Relaxed structures: PbZrO3

Hydrostatic pressure was applied to PbZrO3. The atoms and the lattice relaxed at each pressure.

PbZrO3 (Pm-3m), at 2 GPa, relaxed in PBEsol (VASP):
{"group": "Pm-3m", "cell": {"a": 4.127}, "sites": [["O", "3c", 0, 0.5, 0.5], ["Pb", "1a", 0, 0, 0], ["Zr", "1b", 0.5, 0.5, 0.5]]}

PbZrO3 (Pm-3m), at 4 GPa, relaxed in PBEsol (VASP):
{"group": "Pm-3m", "cell": {"a": 4.112}, "sites": [["O", "3c", 0, 0.5, 0.5], ["Pb", "1a", 0, 0, 0], ["Zr", "1b", 0.5, 0.5, 0.5]]}

PbZrO3 (Pm-3m), at 6 GPa, relaxed in PBEsol (VASP):
{"group": "Pm-3m", "cell": {"a": 4.098}, "sites": [["O", "3c", 0, 0.5, 0.5], ["Pb", "1a", 0, 0, 0], ["Zr", "1b", 0.5, 0.5, 0.5]]}

PbZrO3 (Pm-3m), at 8 GPa, relaxed in PBEsol (VASP):
{"group": "Pm-3m", "cell": {"a": 4.084}, "sites": [["O", "3c", 0, 0.5, 0.5], ["Pb", "1a", 0, 0, 0], ["Zr", "1b", 0.5, 0.5, 0.5]]}
